Relaxed structures: PdNiGe

The amount of Fe in PdNiGe was varied, by putting it in place of one Pd atom in cells of 24 and 12 atoms. In each cell the atoms and the lattice relaxed.

Fe substituting for Pd in PdNiGe (P4/nmm), 12.5% Fe, spin-polarized, relaxed in PBE (GPAW):
{"group": "I4mm", "cell": {"a": 7.247, "c": 12.577}, "sites": [["Fe", "2a", 0, 0, 0.3235], ["Ge", "2a", 0, 0, 0.1307], ["Ge", "2a", 0, 0, 0.6233], ["Ge", "4b", 0, 0.5, 0.1211], ["Ge", "8c", 0.247, 0.247, 0.3764], ["Ni", "8d", 0, 0.248, 0.9999], ["Ni", "8d", 0, 0.249, 0.4993], ["Pd", "2a", 0, 0, 0.821], ["Pd", "4b", 0, 0.5, 0.3185], ["Pd", "8c", 0.2491, 0.2491, 0.68]]}

Fe substituting for Pd in PdNiGe (P4/nmm), 25% Fe, spin-polarized, relaxed in PBE (GPAW):
12
Lattice="-3.6238 3.6238 0 -3.6238 -3.6238 0 3.6238 0 6.2481" pbc="T T T"
Ge -1.812 0 1.501
Ge -5.436 0 1.631
Pd -3.624 -1.812 2.238
Pd -3.624 1.812 2.238
Pd -1.812 0 3.97
Fe 1.812 0 4.076
Ge 0 -1.812 4.696
Ge 0 1.812 4.696
Ni -1.812 -1.8 6.235
Ni -3.612 0 6.235
Ni -0.012 0 6.235
Ni -1.812 1.8 6.235

Fe substituting for Pd in PdNiGe (P4/nmm), 25% Fe, spin-polarized, relaxed in SCAN (VASP):
12
Lattice="-3.5889 3.5889 0 -3.5889 -3.5889 0 3.5889 0 6.1432" pbc="T T T"
Ge -1.794 0 1.471
Ge -5.383 0 1.574
Pd -3.589 -1.794 2.205
Pd -3.589 1.794 2.205
Pd -1.794 0 3.901
Fe 1.794 0 4.016
Ge 0 -1.794 4.629
Ge 0 1.794 4.629
Ni -1.794 -1.787 6.129
Ni -3.582 0 6.129
Ni -0.007 0 6.129
Ni -1.794 1.787 6.129
